Relaxed structures: W3Mo5N8

Biaxial strain was applied to W3Mo5N8 in the (0001) plane. Positive strain is tensile. The atoms and the rest of the lattice relaxed, so that the only stress is the imposed one.

W3Mo5N8 (P-3m1), relaxed in r2SCAN (VASP):
{"group": "P-3m1", "cell": {"a": 2.85, "c": 22.963}, "sites": [["Mo", "1a", 0, 0, 0], ["Mo", "2c", 0, 0, 0.2511], ["Mo", "2c", 0, 0, 0.3746], ["N", "2d", "1/3", "2/3", 0.3146], ["N", "2d", "1/3", "2/3", 0.4354], ["N", "2d", "1/3", "2/3", 0.8161], ["N", "2d", "1/3", "2/3", 0.9339], ["W", "1b", 0, 0, 0.5], ["W", "2c", 0, 0, 0.1252]]}

W3Mo5N8 (P-3m1), relaxed in PBEsol (Quantum ESPRESSO):
{"group": "P-3m1", "cell": {"a": 2.834, "c": 22.722}, "sites": [["Mo", "1a", 0, 0, 0], ["Mo", "2c", 0, 0, 0.251], ["Mo", "2c", 0, 0, 0.3745], ["N", "2d", "1/3", "2/3", 0.314], ["N", "2d", "1/3", "2/3", 0.4355], ["N", "2d", "1/3", "2/3", 0.8153], ["N", "2d", "1/3", "2/3", 0.9348], ["W", "1b", 0, 0, 0.5], ["W", "2c", 0, 0, 0.1252]]}

W3Mo5N8 (P-3m1), -1% biaxial strain in the (0001) plane, relaxed in r2SCAN (VASP):
{"group": "P-3m1", "cell": {"a": 2.822, "c": 23.09}, "sites": [["Mo", "1a", 0, 0, 0], ["Mo", "2c", 0, 0, 0.251], ["Mo", "2c", 0, 0, 0.3746], ["N", "2d", "1/3", "2/3", 0.3146], ["N", "2d", "1/3", "2/3", 0.4353], ["N", "2d", "1/3", "2/3", 0.816], ["N", "2d", "1/3", "2/3", 0.934], ["W", "1b", 0, 0, 0.5], ["W", "2c", 0, 0, 0.1252]]}

W3Mo5N8 (P-3m1), -1% biaxial strain in the (0001) plane, relaxed in PBEsol (Quantum ESPRESSO):
{"group": "P-3m1", "cell": {"a": 2.806, "c": 22.847}, "sites": [["Mo", "1a", 0, 0, 0], ["Mo", "2c", 0, 0, 0.2509], ["Mo", "2c", 0, 0, 0.3744], ["N", "2d", "1/3", "2/3", 0.314], ["N", "2d", "1/3", "2/3", 0.4355], ["N", "2d", "1/3", "2/3", 0.8153], ["N", "2d", "1/3", "2/3", 0.9348], ["W", "1b", 0, 0, 0.5], ["W", "2c", 0, 0, 0.1252]]}

W3Mo5N8 (P-3m1), -2% biaxial strain in the (0001) plane, relaxed in r2SCAN (VASP):
{"group": "P-3m1", "cell": {"a": 2.793, "c": 23.22}, "sites": [["Mo", "1a", 0, 0, 0], ["Mo", "2c", 0, 0, 0.2509], ["Mo", "2c", 0, 0, 0.3746], ["N", "2d", "1/3", "2/3", 0.3146], ["N", "2d", "1/3", "2/3", 0.4352], ["N", "2d", "1/3", "2/3", 0.816], ["N", "2d", "1/3", "2/3", 0.934], ["W", "1b", 0, 0, 0.5], ["W", "2c", 0, 0, 0.1252]]}

W3Mo5N8 (P-3m1), -2% biaxial strain in the (0001) plane, relaxed in PBEsol (Quantum ESPRESSO):
{"group": "P-3m1", "cell": {"a": 2.777, "c": 22.982}, "sites": [["Mo", "1a", 0, 0, 0], ["Mo", "2c", 0, 0, 0.2509], ["Mo", "2c", 0, 0, 0.3744], ["N", "2d", "1/3", "2/3", 0.314], ["N", "2d", "1/3", "2/3", 0.4354], ["N", "2d", "1/3", "2/3", 0.8152], ["N", "2d", "1/3", "2/3", 0.9349], ["W", "1b", 0, 0, 0.5], ["W", "2c", 0, 0, 0.1252]]}

W3Mo5N8 (P-3m1), -3% biaxial strain in the (0001) plane, relaxed in r2SCAN (VASP):
{"group": "P-3m1", "cell": {"a": 2.765, "c": 23.343}, "sites": [["Mo", "1a", 0, 0, 0], ["Mo", "2c", 0, 0, 0.2509], ["Mo", "2c", 0, 0, 0.3746], ["N", "2d", "1/3", "2/3", 0.3146], ["N", "2d", "1/3", "2/3", 0.4352], ["N", "2d", "1/3", "2/3", 0.8159], ["N", "2d", "1/3", "2/3", 0.9341], ["W", "1b", 0, 0, 0.5], ["W", "2c", 0, 0, 0.1252]]}

W3Mo5N8 (P-3m1), -3% biaxial strain in the (0001) plane, relaxed in PBEsol (Quantum ESPRESSO):
{"group": "P-3m1", "cell": {"a": 2.749, "c": 23.118}, "sites": [["Mo", "1a", 0, 0, 0], ["Mo", "2c", 0, 0, 0.2508], ["Mo", "2c", 0, 0, 0.3744], ["N", "2d", "1/3", "2/3", 0.314], ["N", "2d", "1/3", "2/3", 0.4354], ["N", "2d", "1/3", "2/3", 0.8151], ["N", "2d", "1/3", "2/3", 0.935], ["W", "1b", 0, 0, 0.5], ["W", "2c", 0, 0, 0.1252]]}

W3Mo5N8 (P-3m1), -3% biaxial strain in the (0001) plane, other dimensions held, relaxed in r2SCAN (VASP):
{"group": "P-3m1", "cell": {"a": 2.765, "c": 22.963}, "sites": [["Mo", "1a", 0, 0, 0], ["Mo", "2c", 0, 0, 0.2508], ["Mo", "2c", 0, 0, 0.3745], ["N", "2d", "1/3", "2/3", 0.3145], ["N", "2d", "1/3", "2/3", 0.4353], ["N", "2d", "1/3", "2/3", 0.8156], ["N", "2d", "1/3", "2/3", 0.9344], ["W", "1b", 0, 0, 0.5], ["W", "2c", 0, 0, 0.1252]]}

W3Mo5N8 (P-3m1), -3% biaxial strain in the (0001) plane, other dimensions held, relaxed in PBEsol (Quantum ESPRESSO):
{"group": "P-3m1", "cell": {"a": 2.749, "c": 22.722}, "sites": [["Mo", "1a", 0, 0, 0], ["Mo", "2c", 0, 0, 0.2508], ["Mo", "2c", 0, 0, 0.3744], ["N", "2d", "1/3", "2/3", 0.3139], ["N", "2d", "1/3", "2/3", 0.4355], ["N", "2d", "1/3", "2/3", 0.8148], ["N", "2d", "1/3", "2/3", 0.9352], ["W", "1b", 0, 0, 0.5], ["W", "2c", 0, 0, 0.1252]]}
